Crystal record: LuTaS4 (C2/c)

This crystal was derived from LuNbO4 (C2/c) by replacing O by S, then replacing Nb by Ta.

How was it computed?
Structure relaxed by r2SCAN in a DFT program. Relaxed separately: the hybrid HSE06 and PBEsol.

Computing times, on virtual CPUs of a shared AMD EPYC server
Method | k-points | One run
r2SCAN | 6×6×7 | 2.6 min on 1 CPU
PBEsol | 6×6×7 | 1.7 min on 1 CPU
r2SCAN+SOC | 6×6×7 | 3.7 min on 4 CPUs
HSE06 | 6×6×7 | 74 s on 12 CPUs
B3LYP+SOC | 3×3×3 | 2.6 min on 6 CPUs
One run is the wall time to compute the 12-atom cell from scratch, at fixed geometry with those k-points, plus any analysis of its bands, orbitals and charges, which differs between methods. Semilocal runs correct the energies, forces and stresses of B3LYP+SOC for a coarse k-mesh, and a single run's time leaves them out.

The formation energy's elemental references include the S8 molecule.

Where are the atoms?
The crystal is monoclinic (C2/c). Its primitive cell in POSCAR format:
LuTaS4
1.0
3.8921 -6.6833 0.0541
3.8921 6.6833 0.0541
-3.7232 0 4.7938
S Ta Lu
8 2 2
Direct
0.8435 0.4266 0.6257
0.1565 0.5734 0.3743
0.5734 0.1565 0.8743
0.4266 0.8435 0.1257
0.2077 0.2769 0.7616
0.7923 0.7231 0.2384
0.7231 0.7923 0.7384
0.2769 0.2077 0.2616
0.4142 0.5858 0.25
0.5858 0.4142 0.75
0.8701 0.1299 0.25
0.1299 0.8701 0.75

Lu has 8 S at 2.68 to 2.87 Å; Ta has 6 S at 2.31 to 2.61 Å.

What does the calculation predict?
Property | r2SCAN | HSE06 | PBEsol
Band gap (eV) | 0.73 | 1.13 | 0.21
Formation energy (eV/atom) | −1.535 | −1.450 | −1.348
Volume per atom (Å³) | 21.01 | 21.03 | 20.24
Bulk modulus (GPa) | n/a | n/a | 85
Harmonic-mean electron mass (m_e) | 0.464 | 0.447 | n/a
Harmonic-mean hole mass (m_e) | 0.42 | 0.40 | n/a

In r2SCAN the gap is indirect; the valence edge is mainly S p; the conduction edge is mainly Ta d. The hybrid B3LYP+SOC in a DFT program disagrees on the band gap, giving 1.78 eV. The machine-learned potential SevenNet-0 disagrees on the bulk modulus, giving 56 GPa.

What is known of its stability?
At 0 K, r2SCAN finds no imaginary vibration at the zone centre.